Relaxed structures: AuAg2Sn

In AuAg2Sn, one Ag atom in 16 was replaced by Mg, Cu or In. All runs used one cell of 32 atoms, in which the atoms and the lattice relaxed.

AuAg2Sn (P4/mmm), relaxed in r2SCAN:
{"group": "P4/mmm", "cell": {"a": 4.153, "c": 4.383}, "sites": [["Ag", "2e", 0, 0.5, 0.5], ["Au", "1a", 0, 0, 0], ["Sn", "1c", 0.5, 0.5, 0]]}

Mg substituting for Ag in AuAg2Sn (P4/mmm), 1 in 16, relaxed in r2SCAN:
{"group": "Fmmm", "cell": {"a": 8.745, "b": 16.51, "c": 16.783}, "sites": [["Ag", "4b", 0, 0, 0.5], ["Ag", "8c", 0, 0.25, 0.25], ["Ag", "8h", 0, 0.2491, 0.5], ["Ag", "8i", 0, 0, 0.2508], ["Ag", "16m", 0, 0.1247, 0.126], ["Ag", "16m", 0, 0.1257, 0.3757], ["Au", "16k", 0.25, 0.1261, 0.25], ["Au", "16o", 0.2434, 0.1221, 0], ["Mg", "4a", 0, 0, 0], ["Sn", "16j", 0.25, 0.25, 0.1239], ["Sn", "16n", 0.2474, 0, 0.373]]}

Mg substituting for Ag in AuAg2Sn (P4/mmm), 1 in 16, relaxed in PBEsol:
{"group": "Fmmm", "cell": {"a": 8.584, "b": 16.41, "c": 16.655}, "sites": [["Ag", "4b", 0, 0, 0.5], ["Ag", "8c", 0, 0.25, 0.25], ["Ag", "8h", 0, 0.2499, 0], ["Ag", "8i", 0, 0, 0.2502], ["Ag", "16m", 0, 0.1245, 0.1257], ["Ag", "16m", 0, 0.1259, 0.3755], ["Au", "16k", 0.25, 0.1262, 0.25], ["Au", "16o", 0.2457, 0.1223, 0], ["Mg", "4a", 0, 0, 0], ["Sn", "16j", 0.25, 0.25, 0.1239], ["Sn", "16n", 0.2462, 0, 0.3726]]}

Cu substituting for Ag in AuAg2Sn (P4/mmm), 1 in 16, relaxed in r2SCAN:
{"group": "Fmmm", "cell": {"a": 8.707, "b": 16.465, "c": 16.706}, "sites": [["Ag", "4a", 0, 0, 0], ["Ag", "8c", 0, 0.25, 0.25], ["Ag", "8h", 0, 0.2476, 0], ["Ag", "8i", 0, 0, 0.2478], ["Ag", "16m", 0, 0.1235, 0.3767], ["Ag", "16m", 0, 0.1245, 0.1244], ["Au", "16j", 0.25, 0.25, 0.1242], ["Au", "16n", 0.2441, 0, 0.3764], ["Cu", "4b", 0, 0, 0.5], ["Sn", "16k", 0.25, 0.1248, 0.25], ["Sn", "16o", 0.244, 0.1224, 0.5]]}

Cu substituting for Ag in AuAg2Sn (P4/mmm), 1 in 16, relaxed in PBEsol:
{"group": "Fmmm", "cell": {"a": 8.553, "b": 16.401, "c": 16.526}, "sites": [["Ag", "4a", 0, 0, 0], ["Ag", "8c", 0, 0.25, 0.25], ["Ag", "8h", 0, 0.2481, 0], ["Ag", "8i", 0, 0, 0.2478], ["Ag", "16m", 0, 0.1234, 0.3764], ["Ag", "16m", 0, 0.1246, 0.1244], ["Au", "16j", 0.25, 0.25, 0.1244], ["Au", "16n", 0.2445, 0, 0.3766], ["Cu", "4b", 0, 0, 0.5], ["Sn", "16k", 0.25, 0.1247, 0.25], ["Sn", "16o", 0.2447, 0.123, 0.5]]}

In substituting for Ag in AuAg2Sn (P4/mmm), 1 in 16, relaxed in r2SCAN:
{"group": "Fmmm", "cell": {"a": 8.742, "b": 16.689, "c": 16.778}, "sites": [["Ag", "4b", 0, 0, 0.5], ["Ag", "8c", 0, 0.25, 0.25], ["Ag", "8h", 0, 0.2497, 0.5], ["Ag", "8i", 0, 0, 0.2467], ["Ag", "16m", 0, 0.126, 0.3746], ["Ag", "16m", 0, 0.1267, 0.1264], ["Au", "16k", 0.25, 0.1265, 0.25], ["Au", "16o", 0.249, 0.1249, 0.5], ["In", "4a", 0, 0, 0], ["Sn", "16j", 0.25, 0.25, 0.1241], ["Sn", "16n", 0.242, 0, 0.3713]]}

In substituting for Ag in AuAg2Sn (P4/mmm), 1 in 16, relaxed in PBEsol:
{"group": "Fmmm", "cell": {"a": 8.574, "b": 16.561, "c": 16.684}, "sites": [["Ag", "4a", 0, 0, 0], ["Ag", "8c", 0, 0.25, 0.25], ["Ag", "8h", 0, 0.2492, 0.5], ["Ag", "8i", 0, 0, 0.2537], ["Ag", "16m", 0, 0.1261, 0.3739], ["Ag", "16m", 0, 0.1263, 0.1253], ["Au", "16k", 0.25, 0.1268, 0.25], ["Au", "16o", 0.2477, 0.1248, 0], ["In", "4b", 0, 0, 0.5], ["Sn", "16j", 0.25, 0.25, 0.1241], ["Sn", "16n", 0.241, 0, 0.1291]]}
